Orthorhombic CsK2Ni2O4 from first principles

The starting structure is that of K3Pt2O4 (Cmcm), with Pt replaced by Ni, and the K on one of its sites replaced by Cs.

VASP relaxed the atoms and the lattice in PBE+U, with PBE PAW potentials (O, K_sv, Ni_pv, Cs_sv), a 520 eV cutoff, Gaussian smearing of 0.05 eV, U = 6.2 eV on Ni d and 4×4×2 k-points along the computed cell's own vectors. r2SCAN was run once at that geometry, with no U, from the same starting spins. The spins are collinear and spin–orbit coupling is left out, so no moment has an orbital part. An atom's moment is the part within a sphere round it, so the atoms' moments needn't add up to the cell's. In a test, such moments on V to Ni lay typically 0.2 to 0.4 μB from measured ordered moments. In a test, a search of spin orders like the one below ended with antiparallel spins for three in four known antiferromagnets, and with parallel ones for seven in eight ferromagnets.

Computing times, on virtual CPUs of a shared server
Method | k-points | Work | Runs | Total CPU time
PBE+U (VASP) | 4×4×2 | 1 cell of 18 atoms, relaxed | 8 | 4.3 h
r2SCAN (VASP) | 4×4×2 | 1 cell of 18 atoms, fixed geometry | 1 | 43 min
A total includes any relaxation, mostly from another method's geometry, and further runs for band edges, spin states, other properties or references, whose cells and meshes can differ.

The PBE+U formation energy is against the pure elements, each relaxed by the same method but with no U on Ni. It includes the fitted corrections of Wang et al. (2021) that the Materials Project uses: −0.687 eV for each O and −2.541 eV for each Ni. In a test on known compounds, such values lay typically 0.05 eV per atom from measured enthalpies, and over 0.18 in one case of ten. It doesn't show whether the crystal is stable against other compounds.

The crystal is orthorhombic, Cmcm (No. 63), with a = 6.259 Å, b = 9.437 Å, c = 10.728 Å. These and the sites are of the conventional cell, and the computed one has 18 atoms.

Element | Site | Position | Spin moment in PBE+U (μB) | Spin moment in r2SCAN (μB)
O | 16h | 0.3028, 0.4325, 0.1141 | −0.01 | 0.07
K | 8f | 0, 0.6448, 0.0735 | 0.00 | 0.00
Ni | 4c | 0, 0.0717, 3/4 | 0.00 | 0.27
Ni | 4a | 0, 0, 0 | 1.04 | 0.44
Cs | 4c | 0, 0.2687, 1/4 | 0.00 | 0.00

Net spin moment of the 18-atom cell: PBE+U gives 2.00 μB, r2SCAN gives 2.01 μB
Formation energy: PBE+U gives −1.279 eV/atom
Volume: PBE+U gives 17.60 Å³ per atom

In PBE+U the state given has parallel spins, and a gap at the computed k-points. Its spins started with sizes of 3 μB on Ni. The crystal was first relaxed from a start with parallel spins, and one other pattern of signs was then tried at that geometry. The first state is the one given. The other had antiparallel spins that cancel, and lay within 1 meV per atom of Ni of it, above or below. So small a difference leaves the true order open. The relaxation kept the symmetry of the atoms and their starting spins. Any distortions of under 0.02 Å were then averaged out. r2SCAN reached another spin state than PBE+U did.